Relaxed structures: MnCo2Sn

In MnCo2Sn, one Co atom in 16 was replaced by Ti or V. All runs used one cell of 32 atoms, in which the atoms and the lattice relaxed.

Ti substituting for Co in MnCo2Sn (Fm-3m), 1 in 16, spin-polarized, relaxed in r2SCAN:
{"group": "F-43m", "cell": {"a": 11.988}, "sites": [["Co", "4b", 0, 0, 0.5], ["Co", "4c", 0.25, 0.25, 0.25], ["Co", "4d", 0.25, 0.25, 0.75], ["Co", "24f", 0, 0, 0.2445], ["Co", "24g", 0.0021, 0.25, 0.25], ["Mn", "16e", 0.1237, 0.1237, 0.6237], ["Mn", "16e", 0.129, 0.129, 0.129], ["Sn", "16e", 0.1239, 0.1239, 0.3761], ["Sn", "16e", 0.1304, 0.1304, 0.8696], ["Ti", "4a", 0, 0, 0]]}

Ti substituting for Co in MnCo2Sn (Fm-3m), 1 in 16, spin-polarized, relaxed in PBEsol:
{"group": "F-43m", "cell": {"a": 11.872}, "sites": [["Co", "4b", 0, 0, 0.5], ["Co", "4c", 0.25, 0.25, 0.25], ["Co", "4d", 0.25, 0.25, 0.75], ["Co", "24f", 0, 0, 0.2464], ["Co", "24g", 0.0022, 0.25, 0.25], ["Mn", "16e", 0.1239, 0.1239, 0.6239], ["Mn", "16e", 0.1273, 0.1273, 0.1273], ["Sn", "16e", 0.1242, 0.1242, 0.3758], ["Sn", "16e", 0.1297, 0.1297, 0.8703], ["Ti", "4a", 0, 0, 0]]}

V substituting for Co in MnCo2Sn (Fm-3m), 1 in 16, spin-polarized, relaxed in r2SCAN (doubtful):
{"group": "F-43m", "cell": {"a": 11.956}, "sites": [["Co", "4b", 0, 0, 0.5], ["Co", "4c", 0.25, 0.25, 0.25], ["Co", "4d", 0.25, 0.25, 0.75], ["Co", "24f", 0, 0, 0.249], ["Co", "24g", 0.0012, 0.25, 0.25], ["Mn", "16e", 0.124, 0.124, 0.624], ["Mn", "16e", 0.126, 0.126, 0.126], ["Sn", "16e", 0.1249, 0.1249, 0.3751], ["Sn", "16e", 0.1288, 0.1288, 0.8712], ["V", "4a", 0, 0, 0]]}

V substituting for Co in MnCo2Sn (Fm-3m), 1 in 16, spin-polarized, relaxed in PBEsol (doubtful):
{"group": "F-43m", "cell": {"a": 11.832}, "sites": [["Co", "4b", 0, 0, 0.5], ["Co", "4c", 0.25, 0.25, 0.25], ["Co", "4d", 0.25, 0.25, 0.75], ["Co", "24f", 0, 0, 0.2494], ["Co", "24g", 0.0015, 0.25, 0.25], ["Mn", "16e", 0.1241, 0.1241, 0.1241], ["Mn", "16e", 0.1241, 0.1241, 0.6241], ["Sn", "16e", 0.1251, 0.1251, 0.3749], ["Sn", "16e", 0.1284, 0.1284, 0.8716], ["V", "4a", 0, 0, 0]]}
